Relaxed structures: Ba3Fe2PbO9

In Ba3Fe2PbO9, every Ba atom was replaced by Ca or Sr. Each began in the structure of Ba3Fe2PbO9, and the atoms and the lattice relaxed within its symmetry.

Ba3Fe2PbO9 (P-3m1), spin-polarized, not the ground state, relaxed in r2SCAN+rVV10:
{"group": "P-3m1", "cell": {"a": 5.703, "c": 7.002}, "sites": [["Ba", "1a", 0, 0, 0], ["Ba", "2d", "1/3", "2/3", 0.3268], ["Fe", "2d", "1/3", "2/3", 0.8421], ["O", "3e", 0, 0.5, 0], ["O", "6i", 0.1757, 0.3515, 0.6813], ["Pb", "1b", 0, 0, 0.5]]}

Ba3Fe2PbO9 (P-3m1), spin-polarized, not the ground state, relaxed in HSE06:
{"group": "P-3m1", "cell": {"a": 5.724, "c": 7.016}, "sites": [["Ba", "1a", 0, 0, 0], ["Ba", "2d", "1/3", "2/3", 0.326], ["Fe", "2d", "1/3", "2/3", 0.8383], ["O", "3e", 0, 0.5, 0], ["O", "6i", 0.1744, 0.3488, 0.68], ["Pb", "1b", 0, 0, 0.5]]}

Ba3Fe2PbO9 (P-3m1), spin-polarized, not the ground state, relaxed in HSE12s:
{"group": "P-3m1", "cell": {"a": 5.722, "c": 7.003}, "sites": [["Ba", "1a", 0, 0, 0], ["Ba", "2d", "1/3", "2/3", 0.3269], ["Fe", "2d", "1/3", "2/3", 0.8343], ["O", "3e", 0, 0.5, 0], ["O", "6i", 0.1733, 0.3467, 0.6787], ["Pb", "1b", 0, 0, 0.5]]}

Ca3Fe2PbO9 (P-3m1), spin-polarized, unstable to distortion according to a learned potential, relaxed in PBEsol (doubtful: two programs disagree under PBEsol):
{"group": "P-3m1", "cell": {"a": 5.298, "c": 7.711}, "sites": [["Ca", "1a", 0, 0, 0], ["Ca", "2d", "1/3", "2/3", 0.2283], ["Fe", "2d", "1/3", "2/3", 0.8414], ["O", "3e", 0, 0.5, 0], ["O", "6i", 0.1689, 0.3377, 0.7249], ["Pb", "1b", 0, 0, 0.5]]}

Ca3Fe2PbO9 (P-3m1), spin-polarized, unstable to distortion according to a learned potential, relaxed in r2SCAN+rVV10:
{"group": "P-3m1", "cell": {"a": 5.327, "c": 7.551}, "sites": [["Ca", "1a", 0, 0, 0], ["Ca", "2d", "1/3", "2/3", 0.238], ["Fe", "2d", "1/3", "2/3", 0.8403], ["O", "3e", 0, 0.5, 0], ["O", "6i", 0.1691, 0.3383, 0.7187], ["Pb", "1b", 0, 0, 0.5]]}

Ca3Fe2PbO9 (P-3m1), spin-polarized, unstable to distortion according to a learned potential, relaxed in HSE06:
{"group": "P-3m1", "cell": {"a": 5.354, "c": 7.629}, "sites": [["Ca", "1a", 0, 0, 0], ["Ca", "2d", "1/3", "2/3", 0.2329], ["Fe", "2d", "1/3", "2/3", 0.8403], ["O", "3e", 0, 0.5, 0], ["O", "6i", 0.1703, 0.3406, 0.7194], ["Pb", "1b", 0, 0, 0.5]]}

Ca3Fe2PbO9 (P-3m1), spin-polarized, unstable to distortion according to a learned potential, relaxed in HSE12s (doubtful):
{"group": "P-3m1", "cell": {"a": 5.45, "c": 6.991}, "sites": [["Ca", "1a", 0, 0, 0], ["Ca", "2d", "1/3", "2/3", 0.2703], ["Fe", "2d", "1/3", "2/3", 0.8337], ["O", "3e", 0, 0.5, 0], ["O", "6i", 0.1675, 0.3351, 0.6927], ["Pb", "1b", 0, 0, 0.5]]}

Sr3Fe2PbO9 (P-3m1), spin-polarized, unstable to distortion according to a learned potential, relaxed in PBEsol (doubtful):
{"group": "P-3m1", "cell": {"a": 5.458, "c": 7.428}, "sites": [["Fe", "2d", "1/3", "2/3", 0.8414], ["O", "3e", 0, 0.5, 0], ["O", "6i", 0.1734, 0.3467, 0.7126], ["Pb", "1b", 0, 0, 0.5], ["Sr", "1a", 0, 0, 0], ["Sr", "2d", "1/3", "2/3", 0.2663]]}

Sr3Fe2PbO9 (P-3m1), spin-polarized, unstable to distortion according to a learned potential, relaxed in r2SCAN+rVV10:
{"group": "P-3m1", "cell": {"a": 5.568, "c": 6.888}, "sites": [["Fe", "2d", "1/3", "2/3", 0.8431], ["O", "3e", 0, 0.5, 0], ["O", "6i", 0.1743, 0.3485, 0.6837], ["Pb", "1b", 0, 0, 0.5], ["Sr", "1a", 0, 0, 0], ["Sr", "2d", "1/3", "2/3", 0.3187]]}

Sr3Fe2PbO9 (P-3m1), spin-polarized, unstable to distortion according to a learned potential, relaxed in HSE06:
{"group": "P-3m1", "cell": {"a": 5.588, "c": 6.905}, "sites": [["Fe", "2d", "1/3", "2/3", 0.84], ["O", "3e", 0, 0.5, 0], ["O", "6i", 0.1732, 0.3464, 0.683], ["Pb", "1b", 0, 0, 0.5], ["Sr", "1a", 0, 0, 0], ["Sr", "2d", "1/3", "2/3", 0.3163]]}

Sr3Fe2PbO9 (P-3m1), spin-polarized, unstable to distortion according to a learned potential, relaxed in HSE12s:
{"group": "P-3m1", "cell": {"a": 5.581, "c": 6.875}, "sites": [["Fe", "2d", "1/3", "2/3", 0.8382], ["O", "3e", 0, 0.5, 0], ["O", "6i", 0.1725, 0.3451, 0.6815], ["Pb", "1b", 0, 0, 0.5], ["Sr", "1a", 0, 0, 0], ["Sr", "2d", "1/3", "2/3", 0.3188]]}

Ca3Fe2PbO9 (P-3m1), held on the lattice of Ba3Fe2PbO9, spin-polarized, relaxed in r2SCAN:
{"group": "P-3m1", "cell": {"a": 5.724, "c": 7.028}, "sites": [["Ca", "1a", 0, 0, 0], ["Ca", "2d", "1/3", "2/3", 0.2548], ["Fe", "2d", "1/3", "2/3", 0.8291], ["O", "3e", 0, 0.5, 0], ["O", "6i", 0.1686, 0.3372, 0.6964], ["Pb", "1b", 0, 0, 0.5]]}

Ca3Fe2PbO9 (P-3m1), held on the lattice of Ba3Fe2PbO9, spin-polarized, relaxed in PBEsol:
{"group": "P-3m1", "cell": {"a": 5.682, "c": 7.015}, "sites": [["Ca", "1a", 0, 0, 0], ["Ca", "2d", "1/3", "2/3", 0.242], ["Fe", "2d", "1/3", "2/3", 0.8299], ["O", "3e", 0, 0.5, 0], ["O", "6i", 0.1732, 0.3465, 0.7087], ["Pb", "1b", 0, 0, 0.5]]}

Ca3Fe2PbO9 (P-3m1), held on the lattice of Ba3Fe2PbO9, spin-polarized, relaxed in r2SCAN+rVV10:
{"group": "P-3m1", "cell": {"a": 5.703, "c": 7.001}, "sites": [["Ca", "1a", 0, 0, 0], ["Ca", "2d", "1/3", "2/3", 0.2586], ["Fe", "2d", "1/3", "2/3", 0.8303], ["O", "3e", 0, 0.5, 0], ["O", "6i", 0.1688, 0.3375, 0.6957], ["Pb", "1b", 0, 0, 0.5]]}

Ca3Fe2PbO9 (P-3m1), held on the lattice of Ba3Fe2PbO9, spin-polarized, relaxed in HSE06:
{"group": "P-3m1", "cell": {"a": 5.724, "c": 7.016}, "sites": [["Ca", "1a", 0, 0, 0], ["Ca", "2d", "1/3", "2/3", 0.256], ["Fe", "2d", "1/3", "2/3", 0.825], ["O", "3e", 0, 0.5, 0], ["O", "6i", 0.1675, 0.3349, 0.6942], ["Pb", "1b", 0, 0, 0.5]]}

Ca3Fe2PbO9 (P-3m1), held on the lattice of Ba3Fe2PbO9, spin-polarized, relaxed in HSE12s:
{"group": "P-3m1", "cell": {"a": 5.722, "c": 7.003}, "sites": [["Ca", "1a", 0, 0, 0], ["Ca", "2d", "1/3", "2/3", 0.2581], ["Fe", "2d", "1/3", "2/3", 0.8214], ["O", "3e", 0, 0.5, 0], ["O", "6i", 0.1663, 0.3326, 0.6929], ["Pb", "1b", 0, 0, 0.5]]}
